Relaxed structures: ZrTi3Si3Ge

Biaxial strain was applied to ZrTi3Si3Ge in the (001) plane. Positive strain is tensile. Indices refer to the conventional cell of the ordered crystal (Pm). The atoms and the rest of the lattice relaxed, so that the only stress is the imposed one.

ZrTi3Si3Ge (Pm), relaxed in r2SCAN (VASP):
{"group": "Pm", "cell": {"a": 5.113, "b": 3.699, "c": 6.697, "beta": 90.64}, "sites": [["Ge", "1b", 0.0477, 0.5, 0.2831], ["Si", "1a", 0.3575, 0, 0.1997], ["Si", "1a", 0.5588, 0, 0.7116], ["Si", "1b", 0.8352, 0.5, 0.8037], ["Ti", "1a", 0.8265, 0, 0.0678], ["Ti", "1b", 0.3277, 0.5, 0.9252], ["Ti", "1b", 0.5687, 0.5, 0.43], ["Zr", "1a", 0.0719, 0, 0.5789]]}

ZrTi3Si3Ge (Pm), -2.4% biaxial strain in the (001) plane, relaxed in r2SCAN (VASP):
{"group": "Pm", "cell": {"a": 4.99, "b": 3.61, "c": 6.846, "beta": 90.56}, "sites": [["Ge", "1b", 0.045, 0.5, 0.2819], ["Si", "1a", 0.3602, 0, 0.2011], ["Si", "1a", 0.5561, 0, 0.7134], ["Si", "1b", 0.8385, 0.5, 0.803], ["Ti", "1a", 0.8278, 0, 0.0632], ["Ti", "1b", 0.3269, 0.5, 0.9285], ["Ti", "1b", 0.5684, 0.5, 0.434], ["Zr", "1a", 0.0712, 0, 0.5748]]}

ZrTi3Si3Ge (Pm), -2.4% biaxial strain in the (001) plane, relaxed in PBEsol (VASP):
{"group": "Pm", "cell": {"a": 4.96, "b": 3.597, "c": 6.789, "beta": 90.59}, "sites": [["Ge", "1b", 0.0435, 0.5, 0.2815], ["Si", "1a", 0.3616, 0, 0.2015], ["Si", "1a", 0.5543, 0, 0.7136], ["Si", "1b", 0.8405, 0.5, 0.8032], ["Ti", "1a", 0.8286, 0, 0.0633], ["Ti", "1b", 0.3278, 0.5, 0.9289], ["Ti", "1b", 0.5677, 0.5, 0.4343], ["Zr", "1a", 0.0699, 0, 0.5738]]}

ZrTi3Si3Ge (Pm), -1.2% biaxial strain in the (001) plane, relaxed in r2SCAN (VASP):
{"group": "Pm", "cell": {"a": 5.052, "b": 3.655, "c": 6.769, "beta": 90.6}, "sites": [["Ge", "1b", 0.0465, 0.5, 0.2826], ["Si", "1a", 0.3588, 0, 0.2003], ["Si", "1a", 0.5576, 0, 0.7124], ["Si", "1b", 0.8367, 0.5, 0.8034], ["Ti", "1a", 0.8271, 0, 0.0657], ["Ti", "1b", 0.3272, 0.5, 0.9267], ["Ti", "1b", 0.5686, 0.5, 0.4319], ["Zr", "1a", 0.0716, 0, 0.577]]}

ZrTi3Si3Ge (Pm), -1.2% biaxial strain in the (001) plane, relaxed in PBEsol (VASP):
{"group": "Pm", "cell": {"a": 5.021, "b": 3.641, "c": 6.709, "beta": 90.63}, "sites": [["Ge", "1b", 0.0452, 0.5, 0.2822], ["Si", "1a", 0.36, 0, 0.2006], ["Si", "1a", 0.5559, 0, 0.7125], ["Si", "1b", 0.8387, 0.5, 0.8038], ["Ti", "1a", 0.8278, 0, 0.0659], ["Ti", "1b", 0.328, 0.5, 0.927], ["Ti", "1b", 0.5681, 0.5, 0.4319], ["Zr", "1a", 0.0703, 0, 0.5761]]}

ZrTi3Si3Ge (Pm), +1.2% biaxial strain in the (001) plane, relaxed in r2SCAN (VASP):
{"group": "Pm", "cell": {"a": 5.174, "b": 3.744, "c": 6.631, "beta": 90.67}, "sites": [["Ge", "1b", 0.0487, 0.5, 0.2835], ["Si", "1a", 0.3566, 0, 0.1992], ["Si", "1a", 0.5598, 0, 0.7108], ["Si", "1b", 0.8339, 0.5, 0.8039], ["Ti", "1a", 0.8259, 0, 0.0698], ["Ti", "1b", 0.3285, 0.5, 0.9239], ["Ti", "1b", 0.5686, 0.5, 0.4284], ["Zr", "1a", 0.072, 0, 0.5806]]}

ZrTi3Si3Ge (Pm), +1.2% biaxial strain in the (001) plane, relaxed in PBEsol (VASP):
{"group": "Pm", "cell": {"a": 5.143, "b": 3.73, "c": 6.567, "beta": 90.7}, "sites": [["Ge", "1b", 0.0477, 0.5, 0.2833], ["Si", "1a", 0.3578, 0, 0.1993], ["Si", "1a", 0.5581, 0, 0.7107], ["Si", "1b", 0.8358, 0.5, 0.8045], ["Ti", "1a", 0.8266, 0, 0.0704], ["Ti", "1b", 0.3291, 0.5, 0.9238], ["Ti", "1b", 0.5682, 0.5, 0.4282], ["Zr", "1a", 0.0707, 0, 0.5799]]}

ZrTi3Si3Ge (Pm), +2.4% biaxial strain in the (001) plane, relaxed in r2SCAN (VASP):
{"group": "Pm", "cell": {"a": 5.236, "b": 3.788, "c": 6.567, "beta": 90.7}, "sites": [["Ge", "1b", 0.0496, 0.5, 0.2837], ["Si", "1a", 0.3558, 0, 0.1988], ["Si", "1a", 0.5606, 0, 0.7102], ["Si", "1b", 0.8327, 0.5, 0.804], ["Ti", "1a", 0.8255, 0, 0.0716], ["Ti", "1b", 0.3294, 0.5, 0.9226], ["Ti", "1b", 0.5683, 0.5, 0.4269], ["Zr", "1a", 0.072, 0, 0.5821]]}

ZrTi3Si3Ge (Pm), +2.4% biaxial strain in the (001) plane, relaxed in PBEsol (VASP):
{"group": "Pm", "cell": {"a": 5.204, "b": 3.774, "c": 6.502, "beta": 90.72}, "sites": [["Ge", "1b", 0.0486, 0.5, 0.2835], ["Si", "1a", 0.3571, 0, 0.1989], ["Si", "1a", 0.5588, 0, 0.71], ["Si", "1b", 0.8347, 0.5, 0.8047], ["Ti", "1a", 0.8262, 0, 0.0723], ["Ti", "1b", 0.3299, 0.5, 0.9225], ["Ti", "1b", 0.5679, 0.5, 0.4266], ["Zr", "1a", 0.0707, 0, 0.5816]]}

ZrTi3Si3Ge (Pm), +2.4% biaxial strain in the (001) plane, other dimensions held, relaxed in r2SCAN (VASP):
{"group": "Pm", "cell": {"a": 5.236, "b": 3.788, "c": 6.698, "beta": 90.65}, "sites": [["Ge", "1b", 0.0482, 0.5, 0.2839], ["Si", "1a", 0.3569, 0, 0.1991], ["Si", "1a", 0.56, 0, 0.7107], ["Si", "1b", 0.8338, 0.5, 0.8036], ["Ti", "1a", 0.8263, 0, 0.0693], ["Ti", "1b", 0.3287, 0.5, 0.9239], ["Ti", "1b", 0.5679, 0.5, 0.4287], ["Zr", "1a", 0.0721, 0, 0.5808]]}

ZrTi3Si3Ge (Pm), +2.4% biaxial strain in the (001) plane, other dimensions held, relaxed in PBEsol (VASP):
{"group": "Pm", "cell": {"a": 5.204, "b": 3.774, "c": 6.636, "beta": 90.68}, "sites": [["Ge", "1b", 0.0472, 0.5, 0.2836], ["Si", "1a", 0.358, 0, 0.1994], ["Si", "1a", 0.5582, 0, 0.7106], ["Si", "1b", 0.8358, 0.5, 0.8041], ["Ti", "1a", 0.827, 0, 0.0698], ["Ti", "1b", 0.3294, 0.5, 0.9239], ["Ti", "1b", 0.5676, 0.5, 0.4286], ["Zr", "1a", 0.0708, 0, 0.58]]}
